Relaxed structures: InCu7O4

One point defect at a time was put into InCu7O4: O vacancy (3-fold site); Cu vacancy (site 3 of 4); Cu interstitial. The perfect cell has 24 atoms. Its lattice was held, and the atoms relaxed.

A neutral O vacancy (3-fold site) in InCu7O4 (C2/m), 24-atom cell, relaxed in PBE:
23
Lattice="0 6.0558 0 6.3928 0 -0.5266 -2.4546 -3.0279 -8.925" pbc="T T T"
Cu 3.957 3.028 -8.898
In -2.238 0 -8.647
O 2.025 0 -7.936
Cu 1.94 -1.535 -6.868
Cu 1.94 1.535 -6.868
Cu -1.577 -1.812 -6.418
Cu -1.577 1.812 -6.418
O 1.813 3.028 -5.72
O -1.309 0 -5.627
Cu 3.601 0 -4.999
Cu 3.554 3.028 -4.855
Cu 0.342 0 -4.751
Cu 0.228 3.028 -4.637
O 2.043 0 -3.917
O 5.21 3.028 -3.86
Cu 2.083 1.547 -2.856
Cu 2.083 4.509 -2.856
Cu 5.285 1.49 -2.75
Cu 5.285 4.566 -2.75
O 2.016 3.028 -1.756
O 5.31 0 -1.613
In 3.162 0 -0.423
Cu 3.296 3.028 -0.427

A neutral Cu vacancy (site 3 of 4) in InCu7O4 (C2/m), 24-atom cell, relaxed in PBE:
{"group": "C2/m", "cell": {"a": 18.513, "b": 6.056, "c": 6.414, "beta": 100.67}, "sites": [["Cu", "2a", 0, 0, 0], ["Cu", "2b", 0, 0.5, 0], ["Cu", "2d", 0, 0.5, 0.5], ["Cu", "4i", 0.2486, 0, 0.2427], ["Cu", "8j", 0.1126, 0.2476, 0.3141], ["Cu", "8j", 0.116, 0.248, 0.8479], ["In", "4i", 0.2468, 0, 0.7416], ["O", "4i", 0.0535, 0.5, 0.281], ["O", "4i", 0.0591, 0, 0.7977], ["O", "4i", 0.1704, 0, 0.3842], ["O", "4i", 0.1737, 0.5, 0.8995]]}

A neutral Cu interstitial in InCu7O4 (C2/m), 24-atom cell, relaxed in PBE:
25
Lattice="0 6.0558 0 6.3928 0 -0.5266 -2.4546 -3.0279 -8.925" pbc="T T T"
In 0.729 3.03 -9.18
Cu 3.254 3.162 -8.352
O 1.947 0.071 -7.806
O -1.198 3.084 -7.557
Cu 1.899 1.593 -6.769
Cu 1.875 -1.45 -6.75
Cu -1.227 -1.487 -6.479
Cu -1.258 1.599 -6.48
O 1.847 3.087 -5.617
O -1.258 0.055 -5.448
Cu 3.62 0 -4.892
Cu 3.514 3.024 -4.79
Cu 0.43 0.003 -4.659
Cu 0.324 3.027 -4.559
O 5.203 2.97 -4.001
O 2.097 -0.057 -3.835
Cu 5.189 1.427 -2.966
Cu 5.158 4.512 -2.967
Cu 2.047 1.438 -2.685
Cu 2.073 4.478 -2.705
O 5.124 -0.058 -1.888
O 1.996 2.96 -1.645
Cu 0.675 -0.133 -1.122
Cu 3.198 3.029 -0.263
In 0.002 3.027 -0.005
